Crystal record: SrHfI2 (P-3m1)

This crystal was built from SrZrI2 (P-3m1; itself made from LaI by substitution) by replacing Zr by Hf.

Structure relaxed by PBEsol in the program VASP. Relaxed separately: the machine-learned potential SevenNet-l3i5.

Computing times, on virtual CPUs of a shared server
Method | k-points | One run
PBEsol (VASP) | 12×12×4 | 85 s on 1 CPU
r2SCAN (VASP) | 12×12×4 | 3.9 min on 1 CPU
SevenNet-l3i5 | n/a | under 1 s on 1 CPU
One run is the wall time to compute the 4-atom cell from scratch, at fixed geometry with those k-points, plus any analysis of its bands, orbitals and charges, which differs between methods.

A machine-learned potential finds that this structure, once disturbed, distorts and gains at least 156 meV per atom. The formation energy's elemental references include the I2 molecule.

The crystal is trigonal (P-3m1). Its primitive cell in POSCAR format:
SrHfI2
1.0
3.7055 0 0
-1.8528 3.2091 0
0 0 9.4016
Sr Hf I
1 1 2
Direct
0 0 0.5
0 0 0
0.6667 0.3333 0.7842
0.3333 0.6667 0.2158

Property | PBEsol | SevenNet-l3i5
Formation energy (eV/atom) | −0.608 | −0.550
Volume per atom (Å³) | 27.95 | 29.54
Bulk modulus (GPa) | n/a | 46

It has no band gap in PBEsol.

At 0 K, SevenNet-l3i5 finds it unstable, with imaginary vibration in a supercell of 64 atoms (down to 65i cm⁻¹).